ZnCd2Sn3O6 (P4mm)

This crystal was built from MgCd2Sn3O6 (P4mm; itself made from SnO by substitution) by replacing Mg by Zn.

How was it computed?
The geometry is from r2SCAN+rVV10 (VASP, 520 eV cutoff) under symmetry constraints. Values from rev-vdW-DF2 (VASP) follow a separate relaxation.

Computing times, on virtual CPUs of a shared Intel Xeon server
Method | k-points | One run
r2SCAN+rVV10 (VASP) | 9×9×3 | 4 min on 12 CPUs
rev-vdW-DF2 (VASP) | 9×9×3 | 2.7 min on 8 CPUs
r2SCAN (VASP) | 9×9×3 | 6.2 min on 4 CPUs
One run is the wall time to compute the 12-atom cell from scratch, at fixed geometry with those k-points, plus any analysis of its bands, orbitals and charges, which differs between methods.

A machine-learned potential finds that this structure, once disturbed, distorts and gains at least 127 meV per atom.

What does the calculation predict?
Property | r2SCAN+rVV10 | rev-vdW-DF2
Formation energy (eV/atom) | −1.155 | −1.127
Volume per atom (Å³) | 16.56 | 17.21

It has no band gap in r2SCAN+rVV10.

Where are the atoms?
The crystal is tetragonal (P4mm). Its primitive cell in extended XYZ format, in Å:
12
Lattice="3.9384 0 0 0 3.9384 0 0 0 12.812" pbc="T T T"
O 1.969 0 12.683
O 0 1.969 12.683
O 1.969 0 4.393
O 0 1.969 4.393
O 1.969 0 8.796
O 0 1.969 8.796
Zn 0 0 9.009
Cd 1.969 1.969 3.375
Cd 1.969 1.969 7.804
Sn 0 0 0.911
Sn 0 0 5.376
Sn 1.969 1.969 11.464

Zn has 4 O at 1.98 Å; Cd has 4 O at 2.21 to 2.22 Å; Sn has 4 O at 2.20 to 2.32 Å.